Relaxed structures: InAl2Te3

In InAl2Te3, every Te atom was replaced by S or Se. Each began in the structure of InAl2Te3, and the atoms and the lattice relaxed within its symmetry.

InAl2S3 (C2/m), relaxed in rVV10:
{"group": "C2/m", "cell": {"a": 16.914, "b": 3.675, "c": 9.5, "beta": 101.42}, "sites": [["Al", "4i", 0.0705, 0.5, 0.0825], ["Al", "4i", 0.1204, 0, 0.4341], ["In", "4i", 0.2487, 0.5, 0.685], ["S", "4i", 0.0481, 0.5, 0.3293], ["S", "4i", 0.1401, 0, 0.6784], ["S", "4i", 0.152, 0, 0.0571]]}

InAl2S3 (C2/m), relaxed in HSE06+D3(BJ):
{"group": "C2/m", "cell": {"a": 16.505, "b": 3.589, "c": 9.281, "beta": 101.37}, "sites": [["Al", "4i", 0.0708, 0.5, 0.086], ["Al", "4i", 0.1224, 0, 0.4344], ["In", "4i", 0.2469, 0.5, 0.6863], ["S", "4i", 0.0471, 0.5, 0.3307], ["S", "4i", 0.1397, 0, 0.6814], ["S", "4i", 0.1541, 0, 0.0597]]}

InAl2Se3 (C2/m), relaxed in r2SCAN+D3(BJ):
{"group": "C2/m", "cell": {"a": 17.471, "b": 3.803, "c": 9.979, "beta": 104.54}, "sites": [["Al", "4i", 0.0684, 0.5, 0.0846], ["Al", "4i", 0.1258, 0, 0.4302], ["In", "4i", 0.2475, 0, 0.3181], ["Se", "4i", 0.0457, 0.5, 0.3249], ["Se", "4i", 0.1458, 0, 0.6767], ["Se", "4i", 0.152, 0, 0.0576]]}

InAl2Se3 (C2/m), relaxed in rVV10:
{"group": "C2/m", "cell": {"a": 17.423, "b": 3.874, "c": 9.993, "beta": 102.84}, "sites": [["Al", "4i", 0.0686, 0.5, 0.0813], ["Al", "4i", 0.1234, 0, 0.4317], ["In", "4i", 0.248, 0, 0.3153], ["Se", "4i", 0.0435, 0.5, 0.3265], ["Se", "4i", 0.1426, 0, 0.6803], ["Se", "4i", 0.1536, 0, 0.0516]]}

InAl2Se3 (C2/m), relaxed in HSE06+D3(BJ):
{"group": "C2/m", "cell": {"a": 16.991, "b": 3.763, "c": 9.723, "beta": 102.83}, "sites": [["Al", "4i", 0.069, 0.5, 0.0844], ["Al", "4i", 0.1255, 0, 0.4324], ["In", "4i", 0.2498, 0.5, 0.685], ["Se", "4i", 0.0435, 0.5, 0.3279], ["Se", "4i", 0.1415, 0, 0.6826], ["Se", "4i", 0.1552, 0, 0.0542]]}

InAl2Se3 (C2/m), held on the lattice of InAl2Te3, relaxed in r2SCAN+D3(BJ):
{"group": "C2/m", "cell": {"a": 18.441, "b": 4.142, "c": 10.807, "beta": 106.23}, "sites": [["Al", "4i", 0.0656, 0.5, 0.0936], ["Al", "4i", 0.1307, 0, 0.4262], ["In", "4i", 0.245, 0, 0.3235], ["Se", "4i", 0.0588, 0.5, 0.3285], ["Se", "4i", 0.1417, 0, 0.0791], ["Se", "4i", 0.1564, 0, 0.6588]]}

InAl2Se3 (C2/m), held on the lattice of InAl2Te3, relaxed in rVV10:
{"group": "C2/m", "cell": {"a": 18.275, "b": 4.218, "c": 10.783, "beta": 104.05}, "sites": [["Al", "4i", 0.0656, 0.5, 0.0907], ["Al", "4i", 0.1272, 0, 0.4275], ["In", "4i", 0.2454, 0, 0.3194], ["Se", "4i", 0.0546, 0.5, 0.3302], ["Se", "4i", 0.1434, 0, 0.0716], ["Se", "4i", 0.152, 0, 0.6624]]}

InAl2Se3 (C2/m), held on the lattice of InAl2Te3, relaxed in HSE06+D3(BJ):
{"group": "C2/m", "cell": {"a": 17.755, "b": 4.087, "c": 10.439, "beta": 103.87}, "sites": [["Al", "4i", 0.0664, 0.5, 0.0926], ["Al", "4i", 0.1293, 0, 0.4289], ["In", "4i", 0.2484, 0, 0.3193], ["Se", "4i", 0.0549, 0.5, 0.3319], ["Se", "4i", 0.1459, 0, 0.0737], ["Se", "4i", 0.1506, 0, 0.6669]]}
